Relaxed structures: Rh7Al3

Films of Rh7Al3 were cut with (100) or (110) faces. Each has the bulk's composition, and bare surfaces. The in-plane lattice was held at the bulk's, and all atoms relaxed.

Rh7Al3 (C2/m), relaxed in PBEsol (GPAW):
{"group": "C2/m", "cell": {"a": 13.253, "b": 4.076, "c": 5.203, "beta": 104.81}, "sites": [["Al", "2c", 0, 0, 0.5], ["Al", "4i", 0.1932, 0, 0.1511], ["Rh", "2a", 0, 0, 0], ["Rh", "4i", 0.0841, 0.5, 0.3585], ["Rh", "4i", 0.1195, 0.5, 0.8813], ["Rh", "4i", 0.2073, 0, 0.6427]]}

The (100) surface of Rh7Al3 (C2/m), 12.8 Å film, relaxed in r2SCAN (VASP):
20
Lattice="4.0836 0 0 0 5.2065 0 0 0 24.7177" pbc="T T F"
Al 2.042 2.052 6.737
Rh 2.042 4.577 6.828
Rh 0 0.631 7.595
Rh 0 3.163 8
Rh 2.042 1.572 9.156
Al 2.042 4.113 9.272
Rh 0 0.111 10.203
Rh 0 2.717 10.663
Al 2.042 1.588 11.642
Rh 2.042 4.263 11.842
Rh 0 0.827 12.875
Al 0 3.502 13.076
Rh 2.042 2.373 14.054
Rh 2.042 4.979 14.515
Al 0 0.977 15.445
Rh 0 3.519 15.562
Rh 2.042 1.927 16.718
Rh 2.042 4.459 17.123
Rh 0 0.513 17.89
Al 0 3.039 17.981

The (100) surface of Rh7Al3 (C2/m), 12.8 Å film, relaxed in PBEsol (GPAW):
20
Lattice="4.076 0 0 0 5.2029 0 0 0 24.7177" pbc="T T F"
Al 2.038 2.045 6.713
Rh 2.038 4.575 6.843
Rh 0 0.628 7.603
Rh 0 3.161 8.001
Rh 2.038 1.572 9.147
Al 2.038 4.114 9.284
Rh 0 0.121 10.206
Rh 0 2.722 10.658
Al 2.038 1.585 11.632
Rh 2.038 4.261 11.846
Rh 0 0.826 12.871
Al 0 3.502 13.086
Rh 2.038 2.365 14.06
Rh 2.038 4.966 14.511
Al 0 0.973 15.433
Rh 0 3.515 15.571
Rh 2.038 1.926 16.716
Rh 2.038 4.459 17.115
Rh 0 0.512 17.875
Al 0 3.042 18.004

The (110) surface of Rh7Al3 (C2/m), 7.8 Å film, relaxed in r2SCAN (VASP):
20
Lattice="5.2065 0.0017 0 -1.6945 6.7283 0 0 0 20.1149" pbc="T T F"
Rh -0.508 5.845 6.763
Rh 2.047 5.897 6.762
Rh 3.17 3.522 7.345
Al 0.561 3.539 7.391
Al 2.412 1.121 8.011
Rh -0.2 1.229 8.002
Al 3.388 5.513 8.822
Rh 0.828 5.432 9.018
Rh 1.665 2.841 9.681
Rh 4.297 3.282 9.704
Rh 0.911 0.429 10.411
Rh 3.543 0.871 10.434
Rh 2.686 5.008 11.097
Al 0.125 4.927 11.293
Rh 0.201 2.481 12.113
Al 2.795 2.591 12.104
Al 4.647 0.172 12.724
Rh 2.038 0.19 12.77
Rh 1.466 4.543 13.353
Rh 4.022 4.595 13.352

The (110) surface of Rh7Al3 (C2/m), 7.8 Å film, relaxed in PBEsol (GPAW):
20
Lattice="5.2029 0.0006 0 -1.6948 6.7222 0 0 0 20.1149" pbc="T T F"
Rh -0.509 5.845 6.769
Rh 2.051 5.89 6.769
Rh 3.182 3.528 7.346
Al 0.579 3.537 7.37
Al 2.42 1.128 7.998
Rh -0.193 1.233 8.006
Al 3.385 5.518 8.831
Rh 0.827 5.432 9.02
Rh 1.663 2.84 9.686
Rh 4.291 3.269 9.698
Rh 0.912 0.438 10.417
Rh 3.541 0.867 10.429
Rh 2.681 4.998 11.095
Al 0.123 4.911 11.284
Rh 0.193 2.473 12.109
Al 2.783 2.579 12.117
Al 4.625 0.17 12.745
Rh 2.021 0.179 12.769
Rh 1.458 4.539 13.346
Rh 4.018 4.584 13.346
